Relaxed structures: Al4NAs2Sb

In Al4NAs2Sb, one As atom in 8 (site 1 of 2) was replaced by Si or P. All runs used one cell of 32 atoms, in which the atoms and the lattice relaxed.

Si substituting for As (site 1 of 2) in Al4NAs2Sb (Pmm2), 1 in 8, relaxed in r2SCAN (VASP):
{"group": "Fmm2", "cell": {"a": 7.615, "b": 15.571, "c": 21.773}, "sites": [["Al", "8b", 0.25, 0.25, 0.2224], ["Al", "8b", 0.25, 0.25, 0.425], ["Al", "8c", 0, 0.1228, 0.5599], ["Al", "8c", 0, 0.1242, 0.0582], ["Al", "8c", 0, 0.1252, 0.2914], ["Al", "8c", 0, 0.1252, 0.7913], ["Al", "8d", 0.2424, 0, 0.926], ["Al", "8d", 0.2496, 0, 0.2211], ["As", "4a", 0, 0, 0.493], ["As", "8c", 0, 0.2479, 0.4945], ["As", "16e", 0.2498, 0.1247, 0.3591], ["N", "4a", 0, 0, 0.2567], ["N", "4a", 0, 0, 0.7564], ["N", "8c", 0, 0.2497, 0.2571], ["Sb", "16e", 0.2486, 0.1258, 0.142], ["Si", "4a", 0, 0, 0.9955]]}

Si substituting for As (site 1 of 2) in Al4NAs2Sb (Pmm2), 1 in 8, relaxed in PBEsol (VASP):
{"group": "Fmm2", "cell": {"a": 7.706, "b": 15.446, "c": 21.591}, "sites": [["Al", "8b", 0.25, 0.25, 0.0755], ["Al", "8b", 0.25, 0.25, 0.2737], ["Al", "8c", 0, 0.1229, 0.4388], ["Al", "8c", 0, 0.1247, 0.7105], ["Al", "8c", 0, 0.1247, 0.9405], ["Al", "8c", 0, 0.1247, 0.2106], ["Al", "8d", 0.2421, 0, 0.0738], ["Al", "8d", 0.2497, 0, 0.7768], ["As", "4a", 0, 0, 0.5077], ["As", "8c", 0, 0.2478, 0.5064], ["As", "16e", 0.2499, 0.1243, 0.6428], ["N", "4a", 0, 0, 0.2439], ["N", "4a", 0, 0, 0.7435], ["N", "8c", 0, 0.2497, 0.7422], ["Sb", "16e", 0.2484, 0.1268, 0.8578], ["Si", "4a", 0, 0, 0.0046]]}

P substituting for As (site 1 of 2) in Al4NAs2Sb (Pmm2), 1 in 8, relaxed in r2SCAN (VASP):
{"group": "Fmm2", "cell": {"a": 7.77, "b": 15.443, "c": 21.368}, "sites": [["Al", "8b", 0.25, 0.25, 0.0742], ["Al", "8b", 0.25, 0.25, 0.2791], ["Al", "8c", 0, 0.1211, 0.9394], ["Al", "8c", 0, 0.1242, 0.7093], ["Al", "8c", 0, 0.1253, 0.2093], ["Al", "8c", 0, 0.1258, 0.4375], ["Al", "8d", 0.2452, 0, 0.0725], ["Al", "8d", 0.2486, 0, 0.2784], ["As", "4a", 0, 0, 0.5058], ["As", "8c", 0, 0.2486, 0.0059], ["As", "16e", 0.2498, 0.1245, 0.1414], ["N", "4a", 0, 0, 0.2429], ["N", "4a", 0, 0, 0.743], ["N", "8c", 0, 0.2499, 0.2432], ["P", "4a", 0, 0, 0.0066], ["Sb", "16e", 0.2485, 0.1246, 0.8597]]}

P substituting for As (site 1 of 2) in Al4NAs2Sb (Pmm2), 1 in 8, relaxed in PBEsol (VASP):
{"group": "Fmm2", "cell": {"a": 7.803, "b": 15.446, "c": 21.171}, "sites": [["Al", "8b", 0.25, 0.25, 0.0748], ["Al", "8b", 0.25, 0.25, 0.2764], ["Al", "8c", 0, 0.1208, 0.9389], ["Al", "8c", 0, 0.1245, 0.7116], ["Al", "8c", 0, 0.1252, 0.2114], ["Al", "8c", 0, 0.1259, 0.4368], ["Al", "8d", 0.2451, 0, 0.0732], ["Al", "8d", 0.249, 0, 0.2756], ["As", "4a", 0, 0, 0.506], ["As", "8c", 0, 0.2485, 0.0061], ["As", "16e", 0.2499, 0.1244, 0.143], ["N", "4a", 0, 0, 0.2426], ["N", "4a", 0, 0, 0.7429], ["N", "8c", 0, 0.2499, 0.243], ["P", "4a", 0, 0, 0.007], ["Sb", "16e", 0.2483, 0.1245, 0.8585]]}
